Relaxed structures: ZnAs

Films of ZnAs with (010) faces were cut to different thicknesses. Each has the bulk's composition, and bare surfaces. The in-plane lattice was held at the bulk's, and all atoms relaxed.

The (010) surface of ZnAs (Pbca), 3.7 Å film, relaxed in PBE (GPAW):
8
Lattice="7.6373 0 0 0 5.7361 0 0 0 14.7027" pbc="T T F"
As 0.371 0.765 6.395
As 3.448 3.633 6.395
Zn 2.63 0.389 7.221
Zn 1.189 3.258 7.221
Zn 6.449 2.479 7.482
Zn 5.007 5.347 7.482
As 4.19 2.103 8.307
As 7.266 4.971 8.307

The (010) surface of ZnAs (Pbca), 7.3 Å film, relaxed in PBE (GPAW):
16
Lattice="7.6373 0 0 0 5.7361 0 0 0 18.3649" pbc="T T F"
As 0.762 0.914 6.546
As 3.057 3.782 6.546
Zn 6.708 2.616 7.149
Zn 4.748 5.484 7.149
As 4.43 2.168 7.856
As 7.026 5.036 7.856
Zn 2.428 0.039 8.223
Zn 1.391 2.907 8.223
Zn 6.247 0.039 10.142
Zn 5.209 2.907 10.142
As 0.611 2.168 10.509
As 3.207 5.036 10.509
Zn 2.889 2.616 11.216
Zn 0.93 5.484 11.216
As 4.58 0.914 11.819
As 6.876 3.782 11.819

The (010) surface of ZnAs (Pbca), 11.0 Å film, relaxed in PBE (GPAW):
24
Lattice="7.6373 0 0 0 5.7361 0 0 0 22.027" pbc="T T F"
As 0.739 0.874 6.469
As 3.08 3.742 6.469
Zn 6.801 2.639 7.205
Zn 4.654 5.507 7.205
As 4.477 2.172 7.818
As 6.979 5.04 7.818
Zn 1.606 2.57 8.207
Zn 2.212 5.438 8.207
Zn 6.669 0.205 10.102
Zn 4.787 3.073 10.102
As 0.816 2.06 10.551
As 3.002 4.928 10.551
As 4.635 0.808 11.476
As 6.821 3.676 11.476
Zn 2.851 2.663 11.925
Zn 0.968 5.531 11.925
Zn 5.425 0.298 13.82
Zn 6.031 3.166 13.82
As 0.658 0.696 14.209
As 3.16 3.564 14.209
Zn 2.983 0.229 14.822
Zn 0.836 3.097 14.822
As 4.557 1.994 15.558
As 6.899 4.862 15.558
